Relaxed structures: Hf2As2BrI

Sheets with different numbers of (001) layers were taken from layered Hf2As2BrI, stacked as in the bulk. Indices refer to the conventional cell of the ordered crystal (Pmm2). Each sheet stands free in vacuum, and its atoms and in-plane lattice relaxed.

Hf2As2BrI (Pmm2), relaxed in PBE+D3(BJ) (GPAW):
{"group": "Pmm2", "cell": {"a": 3.811, "b": 5.282, "c": 8.036}, "sites": [["As", "1a", 0, 0, 0.8705], ["As", "1d", 0.5, 0.5, 0.1201], ["Br", "1d", 0.5, 0.5, 0.6407], ["Hf", "1b", 0, 0.5, 0.8853], ["Hf", "1c", 0.5, 0, 0.1043], ["I", "1a", 0, 0, 0.379]]}

A sheet of Hf2As2BrI (Pmm2), 1 layer, relaxed in PBE+D3(BJ) (GPAW):
6
Lattice="5.2742 0 0 0 3.8084 0 0 0 18.9233" pbc="T T F"
I 0 0 6.461
As 2.637 1.904 8.586
Hf 0 1.904 8.691
Hf 2.637 0 10.482
As 0 0 10.568
Br 2.637 1.904 12.456

A sheet of Hf2As2BrI (Pmm2), 2 layers, relaxed in PBE+D3(BJ) (GPAW):
12
Lattice="5.2769 0 0 0 3.8071 0 0 0 26.9586" pbc="T T F"
I 0 0 6.431
As 2.638 1.904 8.54
Hf 0 1.904 8.662
Hf 2.638 0 10.431
As 0 0 10.544
Br 2.638 1.904 12.398
I 0 0 14.553
As 2.638 1.904 16.656
Hf 0 1.904 16.765
As 0 0 18.643
Hf 2.638 0 18.553
Br 2.638 1.904 20.527
